Relaxed structures: Mg4SiGe

Films of Mg4SiGe with (11-20) faces were cut to different thicknesses. Each has the bulk's composition, and bare surfaces. Indices refer to the conventional cell of the ordered crystal (R-3m). On the cubic axes of the simpler crystal in which Si and Ge aren't told apart, (11-20) is of the type {110}. The in-plane lattice was held at the bulk's, and all atoms relaxed.

Mg4SiGe (R-3m), relaxed in PBE (VASP):
{"group": "R-3m", "cell": {"a": 4.517, "c": 22.103}, "sites": [["Ge", "3b", 0, 0, 0.5], ["Mg", "6c", 0, 0, 0.1245], ["Mg", "6c", 0, 0, 0.3745], ["Si", "3a", 0, 0, 0]]}

The (11-20) surface of Mg4SiGe (R-3m), 4.5 Å film, relaxed in PBE (VASP):
12
Lattice="7.8156 0 0 -2.611 7.3757 0 0 0 15.2586" pbc="T T F"
Ge 3.908 0 6.461
Mg 6.44 0.996 6.608
Mg 3.995 2.724 6.647
Si -1.305 3.688 6.566
Mg 1.21 4.652 6.647
Mg -1.236 6.38 6.608
Mg 2.515 0.964 8.612
Mg 2.689 6.412 8.612
Si 0 0 8.692
Mg 0.07 2.692 8.651
Mg 5.135 4.684 8.651
Ge 2.602 3.688 8.797

The (11-20) surface of Mg4SiGe (R-3m), 6.8 Å film, relaxed in PBE (VASP):
18
Lattice="7.8156 0 0 -2.611 7.3757 0 0 0 17.5173" pbc="T T F"
Ge 3.908 0 6.34
Si -1.305 3.688 6.415
Mg 4.003 2.714 6.518
Mg 1.202 4.661 6.518
Mg 6.416 1.008 6.588
Mg -1.211 6.367 6.588
Si 0 0 8.759
Mg 2.671 0.882 8.759
Mg -0.065 2.818 8.759
Ge 2.602 3.688 8.759
Mg 5.27 4.557 8.759
Mg 2.534 6.494 8.759
Mg 6.416 1.008 10.929
Mg -1.211 6.367 10.929
Mg 4.003 2.714 10.999
Mg 1.202 4.661 10.999
Si -1.305 3.688 11.102
Ge 3.908 0 11.178

The (11-20) surface of Mg4SiGe (R-3m), 9.0 Å film, relaxed in PBE (VASP):
24
Lattice="7.8156 0 0 -2.611 7.3757 0 0 0 19.7759" pbc="T T F"
Ge 3.908 0 6.424
Si -1.305 3.688 6.514
Mg 6.419 1.008 6.617
Mg 4.018 2.704 6.598
Mg 1.186 4.672 6.598
Mg -1.214 6.368 6.617
Si 0 0 8.697
Mg 2.614 0.909 8.74
Ge 2.602 3.688 8.703
Mg 2.591 6.467 8.74
Mg -0.024 2.775 8.769
Mg 5.229 4.601 8.769
Mg 6.534 0.913 11.007
Mg 3.896 2.779 11.035
Mg 1.308 4.596 11.035
Mg -1.33 6.463 11.007
Ge 3.908 0 11.072
Si -1.305 3.688 11.078
Mg 2.492 0.984 13.178
Mg 0.092 2.68 13.159
Mg 5.113 4.696 13.159
Mg 2.713 6.392 13.178
Si 0 0 13.262
Ge 2.602 3.688 13.352
